Relaxed structures: TaWO4

Films of TaWO4 with (010) faces were cut to different thicknesses. Each has the bulk's composition, and bare surfaces. Indices refer to the conventional cell of the ordered crystal (Cmmm). On the tetragonal axes of the simpler crystal in which W and Ta aren't told apart, (010) is of the type {110}. The in-plane lattice was held at the bulk's, and all atoms relaxed.

The (010) surface of TaWO4 (Cmmm), 10.7 Å film, relaxed in PBE (GPAW):
18
Lattice="2.7892 0 0 0 7.0542 0 0 0 23.1643" pbc="T T F"
O 0 0 6.572
W 1.395 0 7.939
O 1.395 2.021 7.928
O 1.395 5.034 7.928
Ta 0 3.527 8.168
O 0 0 9.493
O 0 3.527 10.059
Ta 0 0 11.582
O 1.395 1.537 11.582
W 1.395 3.527 11.582
O 1.395 5.517 11.582
O 0 3.527 13.105
O 0 0 13.671
Ta 0 3.527 14.996
W 1.395 0 15.225
O 1.395 2.021 15.236
O 1.395 5.034 15.236
O 0 0 16.592
